Crystal record: CuAgZn2 (Fm-3m)

This crystal was modelled from PdAgZn2 (Fm-3m) by replacing Pd by Cu.

How was it computed?
The geometry is from r2SCAN (our DFT code, 500 eV cutoff) under symmetry constraints. Values from the hybrid HSE06 (our DFT code) follow a separate relaxation.

Computing times, on virtual CPUs of a shared AMD EPYC server
Method | k-points | One run
r2SCAN (our DFT code) | 10×10×10 | 15 s on 1 CPU
revTPSS (VASP) | 10×10×10 | not given
HSE06 (our DFT code) | 8×8×8 | 25 s on 4 CPUs
HISS (our DFT code) | 8×8×8 | 40 s on 2 CPUs
One run is the wall time to compute the 4-atom cell from scratch, at fixed geometry with those k-points, plus any analysis of its bands, orbitals and charges, which differs between methods.

A machine-learned potential finds that this structure, once disturbed, distorts and gains at least 19 meV per atom. The plasma energy is the unscreened one, from the bands' slopes on the Fermi surface, which was sampled on a fine grid of its own, and not on the k-mesh. It is not the plasmon's energy, which is shifted by transitions between bands. Among metals that have been measured, Drude fits to optical data mostly come within 10% of such values for simple and noble metals. They are up to about 40% lower for transition metals and their compounds, and lower still for strongly correlated ones. The product ρλ of resistivity and mean free path follows from the Fermi surface alone, which was sampled on a fine grid of its own, and not on the k-mesh. It assumes one mean free path λ for all electrons, and gives neither ρ nor λ by itself. The smaller it is, the less resistivity a thin film's or wire's surfaces add. As a guide to real films it is rough: among metals that have been measured, fits to resistivity against thickness match it for some, and are larger for most, at times tenfold. HSE06 tends to make a metal's bands too wide and its moments too large, so a GGA is often nearer to measurement.

Where are the atoms?
The crystal is cubic, Fm-3m (No. 225), with a = 6.078 Å. Its sites are Zn 8c (1/4, 1/4, 1/4); Cu 4a (0, 0, 0); Ag 4b (0, 0, 1/2).

What is known of its stability?
At 0 K, PBEsol in our DFT code finds no imaginary vibration at the zone centre, though the machine-learned potential PET-OMAD-S finds a vibration that is very soft or unstable.

What does the calculation predict?
Property | r2SCAN | HSE06
Formation energy (eV/atom) | −0.020 | −0.060
Volume per atom (Å³) | 14.04 | 14.58
Drude plasma energy (mean over directions), in eV | 9.73 | n/a
Resistivity times mean free path, ρλ (mean over directions), in 10⁻¹⁶ Ω m² | 7.71 | n/a

It has no band gap in r2SCAN. It has none in HSE06 or HISS either.